Relaxed structures: NaLaSe2

Films of NaLaSe2 were cut with (10-10) or (11-20) faces. Each has the bulk's composition, and bare surfaces. The in-plane lattice was held at the bulk's, and all atoms relaxed.

NaLaSe2 (R-3m), relaxed in HSE06 (our DFT code):
{"group": "R-3m", "cell": {"a": 4.363, "c": 20.84}, "sites": [["La", "3b", 0, 0, 0.5], ["Na", "3a", 0, 0, 0], ["Se", "6c", 0, 0, 0.246]]}

NaLaSe2 (R-3m), relaxed in LDA (GPAW):
{"group": "R-3m", "cell": {"a": 4.289, "c": 19.998}, "sites": [["La", "3b", 0, 0, 0.5], ["Na", "3a", 0, 0, 0], ["Se", "6c", 0, 0, 0.2477]]}

The (10-10) surface of NaLaSe2 (R-3m), 12.5 Å film, relaxed in HSE06 (our DFT code):
40
Lattice="4.3635 0 0 0 20.8394 0 0 0 24.249" pbc="T T F"
Se 2.182 1.78 6.447
Se 2.182 12.937 6.833
La 2.182 15.762 6.754
Na 2.182 7.419 7
Se 0 17.555 7.192
La 0 3.24 7.54
Se 0 8.993 7.757
Na 0 13.653 8.522
Se 2.182 5.165 8.677
Na 2.182 0.284 8.919
La 2.182 10.608 8.938
Se 2.182 15.424 9.589
Se 0 1.948 10.135
Na 0 7.059 10.098
La 0 17.276 10.247
Se 0 11.929 10.587
La 2.182 3.76 11.346
Se 2.182 19.035 11.286
Se 2.182 8.705 11.49
Na 2.182 13.695 11.864
Na 0 0.198 12.385
Se 0 5.188 12.759
La 0 10.133 12.903
Se 0 15.698 12.963
Se 2.182 1.964 13.662
La 2.182 17.456 14.002
Se 2.182 11.945 14.114
Na 2.182 6.834 14.151
Se 0 19.308 14.66
La 0 3.285 15.311
Na 0 13.609 15.33
Se 0 8.728 15.572
Na 2.182 0.24 15.727
Se 2.182 4.9 16.492
La 2.182 10.653 16.709
Se 2.182 17.177 17.057
Na 0 6.474 17.249
Se 0 0.956 17.416
La 0 18.971 17.495
Se 0 12.113 17.802

The (10-10) surface of NaLaSe2 (R-3m), 12.5 Å film, relaxed in PBEsol (our DFT code):
40
Lattice="4.3297 0 0 0 20.4654 0 0 0 24.249" pbc="T T F"
Se 2.165 1.74 6.48
La 2.165 15.527 6.781
Se 2.165 12.715 6.864
Na 2.165 7.294 6.979
Se 0 17.309 7.266
La 0 3.197 7.563
Se 0 8.856 7.771
Na 0 13.435 8.538
Se 2.165 5.077 8.698
Na 2.165 0.238 8.927
La 2.165 10.423 8.973
Se 2.165 15.173 9.591
Se 0 1.921 10.141
Na 0 6.927 10.094
La 0 16.993 10.269
Se 0 11.72 10.608
La 2.165 3.7 11.343
Se 2.165 18.715 11.332
Se 2.165 8.546 11.482
Na 2.165 13.448 11.86
Na 0 0.195 12.389
Se 0 5.098 12.767
La 0 9.943 12.906
Se 0 15.394 12.917
Se 2.165 1.924 13.641
La 2.165 17.116 13.98
Se 2.165 11.722 14.108
Na 2.165 6.716 14.155
Se 0 18.936 14.658
La 0 3.221 15.276
Na 0 13.405 15.322
Se 0 8.566 15.551
Na 2.165 0.209 15.711
Se 2.165 4.788 16.478
La 2.165 10.446 16.686
Se 2.165 16.8 16.983
Na 0 6.35 17.27
Se 0 0.929 17.385
La 0 18.582 17.468
Se 0 11.904 17.769

The (10-10) surface of NaLaSe2 (R-3m), 12.5 Å film, relaxed in r2SCAN (our DFT code):
40
Lattice="4.3708 0 0 0 20.7387 0 0 0 24.249" pbc="T T F"
Se 2.185 1.754 6.439
La 2.185 15.727 6.725
Se 2.185 12.893 6.809
Na 2.185 7.385 6.982
Se 0 17.528 7.194
La 0 3.225 7.522
Se 0 8.948 7.753
Na 0 13.608 8.498
Se 2.185 5.147 8.679
Na 2.185 0.244 8.904
La 2.185 10.564 8.934
Se 2.185 15.361 9.567
Se 0 1.911 10.119
Na 0 7.017 10.106
La 0 17.207 10.247
Se 0 11.899 10.58
La 2.185 3.72 11.341
Se 2.185 18.962 11.294
Se 2.185 8.664 11.493
Na 2.185 13.642 11.859
Na 0 0.184 12.391
Se 0 5.162 12.756
La 0 10.106 12.908
Se 0 15.603 12.955
Se 2.185 1.927 13.669
La 2.185 17.358 14.002
Na 2.185 6.808 14.143
Se 2.185 11.915 14.13
Se 0 19.204 14.682
La 0 3.262 15.315
Na 0 13.582 15.345
Se 0 8.679 15.57
Na 2.185 0.218 15.751
Se 2.185 4.877 16.496
La 2.185 10.601 16.727
Se 2.185 17.037 17.055
Na 0 6.441 17.267
Se 0 0.932 17.44
La 0 18.838 17.524
Se 0 12.072 17.81

The (11-20) surface of NaLaSe2 (R-3m), 13.0 Å film, relaxed in HSE06 (our DFT code):
24
Lattice="7.3892 0.0245 0 -2.6003 7.0965 0 0 0 23.8244" pbc="T T F"
Se 1.375 1.72 6.458
Se 3.414 5.401 6.458
La 3.695 0.012 6.668
Na -1.3 3.548 6.772
Na 0 0 8.492
La 2.394 3.56 8.485
Se 4.833 1.753 8.644
Se -0.044 5.368 8.644
Se 1.282 1.813 10.806
Se 3.507 5.308 10.806
La 3.695 0.012 10.912
Na -1.3 3.548 10.925
Na 0 0 12.9
La 2.394 3.56 12.912
Se 4.807 1.76 13.018
Se -0.018 5.361 13.018
Se 1.256 1.819 15.181
Se 3.533 5.301 15.181
La 3.695 0.012 15.34
Na -1.3 3.548 15.332
Na 0 0 17.053
La 2.394 3.56 17.157
Se 4.714 1.853 17.366
Se 0.075 5.268 17.366

The (11-20) surface of NaLaSe2 (R-3m), 13.0 Å film, relaxed in PBEsol (our DFT code):
24
Lattice="7.2654 -0.0001 0 -2.5802 7.0414 0 0 0 23.8244" pbc="T T F"
Se 1.338 1.702 6.504
Se 3.347 5.34 6.504
La 3.633 0 6.688
Na -1.29 3.521 6.781
La 2.343 3.521 8.529
Na 0 0 8.555
Se 4.749 1.716 8.674
Se -0.064 5.325 8.674
Se 1.248 1.79 10.812
Se 3.437 5.251 10.812
La 3.633 0 10.911
Na -1.29 3.521 10.909
Na 0 0 12.915
La 2.343 3.521 12.914
Se 4.727 1.731 13.012
Se -0.042 5.311 13.012
Se 1.226 1.805 15.151
Se 3.459 5.237 15.151
La 3.633 0 15.295
Na -1.29 3.521 15.269
Na 0 0 17.043
La 2.343 3.521 17.137
Se 4.637 1.819 17.32
Se 0.048 5.222 17.32

The (11-20) surface of NaLaSe2 (R-3m), 13.0 Å film, relaxed in r2SCAN (our DFT code):
24
Lattice="7.3591 0.009 0 -2.6047 7.1083 0 0 0 23.8244" pbc="T T F"
Se 1.351 1.716 6.459
Se 3.403 5.401 6.459
La 3.68 0.004 6.64
Na -1.302 3.554 6.761
Na 0 0 8.518
La 2.377 3.559 8.489
Se 4.82 1.744 8.635
Se -0.065 5.373 8.635
Se 1.261 1.807 10.807
Se 3.494 5.31 10.807
La 3.68 0.004 10.903
Na -1.302 3.554 10.906
Na 0 0 12.919
La 2.377 3.559 12.922
Se 4.796 1.756 13.017
Se -0.042 5.361 13.017
Se 1.237 1.819 15.189
Se 3.517 5.298 15.189
La 3.68 0.004 15.335
Na -1.302 3.554 15.306
Na 0 0 17.063
La 2.377 3.559 17.185
Se 4.706 1.847 17.365
Se 0.049 5.27 17.365
